Relaxed structures: ZnGeAs2

One point defect at a time was put into ZnGeAs2: Ge vacancy; As vacancy. The perfect cell has 32 atoms. Its lattice was held, and the atoms relaxed.

A neutral As vacancy in ZnGeAs2 (I-42d), 32-atom cell, spin-polarized, relaxed in r2SCAN (VASP):
{"group": "C2", "cell": {"a": 11.348, "b": 11.348, "c": 12.562, "beta": 116.85}, "sites": [["As", "2a", 0, 0.4367, 0], ["As", "2b", 0, 0.1903, 0.5], ["As", "2b", 0, 0.6911, 0.5], ["As", "4c", 0.1233, 0.9429, 0.7493], ["As", "4c", 0.1271, 0.1883, 0.2454], ["As", "4c", 0.1302, 0.4449, 0.7531], ["As", "4c", 0.1312, 0.6893, 0.2499], ["As", "4c", 0.2399, 0.1827, 0.9985], ["As", "4c", 0.2496, 0.4396, 0.4993], ["Ge", "4c", 0.1595, 0.0474, 0.1095], ["Ge", "4c", 0.184, 0.3186, 0.6251], ["Ge", "4c", 0.1865, 0.5635, 0.1208], ["Ge", "4c", 0.1885, 0.8142, 0.6267], ["Zn", "4c", 0.0613, 0.3157, 0.8687], ["Zn", "4c", 0.0618, 0.5661, 0.3738], ["Zn", "4c", 0.0666, 0.0697, 0.3746], ["Zn", "4c", 0.0752, 0.7893, 0.8568]]}

A neutral As vacancy in ZnGeAs2 (I-42d), 32-atom cell, spin-polarized, relaxed in PBE (GPAW):
{"group": "C2", "cell": {"a": 11.501, "b": 11.501, "c": 12.736, "beta": 116.84}, "sites": [["As", "2a", 0, 0.4358, 0], ["As", "2b", 0, 0.1897, 0.5], ["As", "2b", 0, 0.6906, 0.5], ["As", "4c", 0.1228, 0.9431, 0.7488], ["As", "4c", 0.1269, 0.1885, 0.2447], ["As", "4c", 0.1297, 0.4456, 0.7531], ["As", "4c", 0.1313, 0.6884, 0.2506], ["As", "4c", 0.2395, 0.183, 0.9991], ["As", "4c", 0.2497, 0.9402, 0.4998], ["Ge", "4c", 0.1582, 0.0463, 0.1089], ["Ge", "4c", 0.1838, 0.3189, 0.6254], ["Ge", "4c", 0.1864, 0.5637, 0.1203], ["Ge", "4c", 0.1887, 0.8147, 0.6265], ["Zn", "4c", 0.0616, 0.3161, 0.8684], ["Zn", "4c", 0.0625, 0.5658, 0.3747], ["Zn", "4c", 0.0666, 0.0708, 0.374], ["Zn", "4c", 0.0753, 0.7881, 0.855]]}
